Relaxed structures: ScBi2AlO6

In ScBi2AlO6, a fraction x of the Bi atoms was replaced by La. Every composition used one cell of 10 atoms with 2 of these sites, and the atoms and the lattice relaxed.

ScBi2AlO6 (R3), relaxed in LDA (VASP):
{"group": "R3", "cell": {"a": 5.499, "c": 13.629}, "sites": [["Al", "3a", 0, 0, 0.2164], ["Bi", "3a", 0, 0, 0.4953], ["Bi", "3a", 0, 0, 0.9938], ["O", "9b", 0.1015, 0.7671, 0.2852], ["O", "9b", 0.114, 0.3635, 0.7918], ["Sc", "3a", 0, 0, 0.7206]]}

ScLaBiAlO6 (R3), relaxed in LDA (VASP):
{"group": "R3", "cell": {"a": 5.486, "c": 13.502}, "sites": [["Al", "3a", 0, 0, 0.2146], ["Bi", "3a", 0, 0, 0.4903], ["La", "3a", 0, 0, 0.9742], ["O", "9b", 0.0004, 0.5646, 0.9542], ["O", "9b", 0.1086, 0.3528, 0.7982], ["Sc", "3a", 0, 0, 0.7207]]}

ScLa2AlO6 (R-3), relaxed in LDA (VASP):
{"group": "R-3", "cell": {"a": 5.513, "c": 13.24}, "sites": [["Al", "3b", 0, 0, 0.5], ["La", "6c", 0, 0, 0.2519], ["O", "18f", 0.016, 0.4412, 0.2478], ["Sc", "3a", 0, 0, 0]]}
